Relaxed structures: Mg2Au2Ag

In Mg2Au2Ag, one Ag atom in 8 was replaced by Li or In. All runs used one cell of 40 atoms, in which the atoms and the lattice relaxed.

Mg2Au2Ag (P4/mbm), relaxed in r2SCAN:
{"group": "P4/mbm", "cell": {"a": 7.532, "c": 3.241}, "sites": [["Ag", "2b", 0, 0, 0.5], ["Au", "4h", 0.1363, 0.3637, 0.5], ["Mg", "4g", 0.1623, 0.6623, 0]]}

Mg2Au2Ag (P4/mbm), relaxed in PBEsol:
{"group": "P4/mbm", "cell": {"a": 7.476, "c": 3.232}, "sites": [["Ag", "2b", 0, 0, 0.5], ["Au", "4h", 0.1351, 0.3649, 0.5], ["Mg", "4g", 0.1639, 0.6639, 0]]}

Mg2Au2Ag (P4/mbm), relaxed in HSE06:
{"group": "P4/mbm", "cell": {"a": 7.564, "c": 3.264}, "sites": [["Ag", "2b", 0, 0, 0.5], ["Au", "4h", 0.1349, 0.3651, 0.5], ["Mg", "4g", 0.1636, 0.6636, 0]]}

Mg2Au2Ag (P4/mbm), relaxed in HISS:
{"group": "P4/mbm", "cell": {"a": 7.573, "c": 3.256}, "sites": [["Ag", "2b", 0, 0, 0.5], ["Au", "4h", 0.1347, 0.3653, 0.5], ["Mg", "4g", 0.1635, 0.6635, 0]]}

Li substituting for Ag in Mg2Au2Ag (P4/mbm), 1 in 8, relaxed in r2SCAN:
{"group": "I4/m", "cell": {"a": 10.652, "c": 12.989}, "sites": [["Ag", "2b", 0, 0, 0.5], ["Ag", "4c", 0, 0.5, 0], ["Ag", "4d", 0, 0.5, 0.25], ["Ag", "4e", 0, 0, 0.2571], ["Au", "8h", 0.1109, 0.7553, 0.5], ["Au", "8h", 0.1152, 0.7532, 0], ["Au", "16i", 0.1134, 0.7551, 0.2435], ["Li", "2a", 0, 0, 0], ["Mg", "16i", 0.0866, 0.251, 0.3727], ["Mg", "16i", 0.09, 0.264, 0.1237]]}

Li substituting for Ag in Mg2Au2Ag (P4/mbm), 1 in 8, relaxed in PBEsol:
{"group": "I4/m", "cell": {"a": 10.588, "c": 12.93}, "sites": [["Ag", "2b", 0, 0, 0.5], ["Ag", "4c", 0, 0.5, 0], ["Ag", "4d", 0, 0.5, 0.25], ["Ag", "4e", 0, 0, 0.2551], ["Au", "8h", 0.112, 0.7582, 0.5], ["Au", "8h", 0.1173, 0.753, 0], ["Au", "16i", 0.1149, 0.7572, 0.2413], ["Li", "2a", 0, 0, 0], ["Mg", "16i", 0.0839, 0.2515, 0.3718], ["Mg", "16i", 0.0888, 0.2691, 0.1233]]}

Li substituting for Ag in Mg2Au2Ag (P4/mbm), 1 in 8, relaxed in HSE06:
{"group": "I4/m", "cell": {"a": 10.703, "c": 13.069}, "sites": [["Ag", "2b", 0, 0, 0.5], ["Ag", "4c", 0, 0.5, 0], ["Ag", "4d", 0, 0.5, 0.25], ["Ag", "4e", 0, 0, 0.2488], ["Au", "8h", 0.1122, 0.756, 0.5], ["Au", "8h", 0.1166, 0.7523, 0], ["Au", "16i", 0.1149, 0.7548, 0.242], ["Li", "2a", 0, 0, 0], ["Mg", "16i", 0.0849, 0.2494, 0.3722], ["Mg", "16i", 0.0894, 0.2651, 0.1236]]}

In substituting for Ag in Mg2Au2Ag (P4/mbm), 1 in 8, relaxed in r2SCAN:
{"group": "I4/m", "cell": {"a": 10.623, "c": 13.109}, "sites": [["Ag", "2b", 0, 0, 0.5], ["Ag", "4c", 0, 0.5, 0], ["Ag", "4d", 0, 0.5, 0.25], ["Ag", "4e", 0, 0, 0.2524], ["Au", "8h", 0.112, 0.7563, 0.5], ["Au", "8h", 0.1139, 0.7541, 0], ["Au", "16i", 0.1131, 0.7554, 0.2453], ["In", "2a", 0, 0, 0], ["Mg", "16i", 0.0869, 0.254, 0.374], ["Mg", "16i", 0.0901, 0.2667, 0.125]]}

In substituting for Ag in Mg2Au2Ag (P4/mbm), 1 in 8, relaxed in PBEsol:
{"group": "I4/m", "cell": {"a": 10.553, "c": 13.064}, "sites": [["Ag", "2b", 0, 0, 0.5], ["Ag", "4c", 0, 0.5, 0], ["Ag", "4d", 0, 0.5, 0.25], ["Ag", "4e", 0, 0, 0.2509], ["Au", "8h", 0.1127, 0.7581, 0.5], ["Au", "8h", 0.1159, 0.7537, 0], ["Au", "16i", 0.1145, 0.7565, 0.2429], ["In", "2a", 0, 0, 0], ["Mg", "16i", 0.0844, 0.2526, 0.373], ["Mg", "16i", 0.089, 0.2703, 0.1245]]}

In substituting for Ag in Mg2Au2Ag (P4/mbm), 1 in 8, relaxed in HSE06:
{"group": "I4/m", "cell": {"a": 10.686, "c": 13.132}, "sites": [["Ag", "2b", 0, 0, 0.5], ["Ag", "4c", 0, 0.5, 0], ["Ag", "4d", 0, 0.5, 0.25], ["Ag", "4e", 0, 0, 0.2521], ["Au", "8h", 0.1138, 0.7559, 0.5], ["Au", "8h", 0.1149, 0.7548, 0], ["Au", "16i", 0.1145, 0.755, 0.2459], ["In", "2a", 0, 0, 0], ["Mg", "16i", 0.086, 0.2543, 0.3744], ["Mg", "16i", 0.0888, 0.2654, 0.1252]]}

In substituting for Ag in Mg2Au2Ag (P4/mbm), 1 in 8, relaxed in HISS:
{"group": "I4/m", "cell": {"a": 10.698, "c": 13.093}, "sites": [["Ag", "2b", 0, 0, 0.5], ["Ag", "4c", 0, 0.5, 0], ["Ag", "4d", 0, 0.5, 0.25], ["Ag", "4e", 0, 0, 0.2532], ["Au", "8h", 0.1142, 0.7554, 0.5], ["Au", "8h", 0.1147, 0.7556, 0], ["Au", "16i", 0.1147, 0.7548, 0.2467], ["In", "2a", 0, 0, 0], ["Mg", "16i", 0.0864, 0.2549, 0.3749], ["Mg", "16i", 0.0885, 0.2643, 0.1255]]}
